Computed properties of TaZrSe4 (P2/m)

TaZrSe4 was modelled from TaPtTe4 (P2/m; itself made from PtSe2 by substitution) by replacing Te by Se, then replacing Pt by Zr.

PBE+D3(BJ): plane-wave DFT (GPAW), gave the structure

Computing times, on virtual CPUs of a shared server
Method | k-points | One run
PBE+D3(BJ) (GPAW) | 7×11×7 | 3.6 min on 6 CPUs
One run is the wall time to compute the 6-atom cell from scratch, at fixed geometry with those k-points, plus any analysis of its bands, orbitals and charges, which differs between methods.

The density of states is a broadened average over interpolated bands, and can be 20% or more from the value at the Fermi level itself.

The crystal is monoclinic (P2/m). Its primitive cell in fractional coordinates:
a, b, c = 6.062, 3.566, 6.203 Å; α, β, γ = 90°, 90.1°, 90°
Se 0.2727 0.5 0.8246
Se 0.7312 0 0.6586
Se 0.2688 0 0.3414
Se 0.7273 0.5 0.1754
Ta 0 0.5 0.5
Zr 0 0 0

Property | PBE+D3(BJ)
Formation energy (eV/atom) | −1.059
Volume per atom (Å³) | 22.35
Density of states at E_F (states/eV per atom) | 0.37

It has no band gap in PBE+D3(BJ), and the states at the Fermi level are mainly Ta d, Se p and Zr d.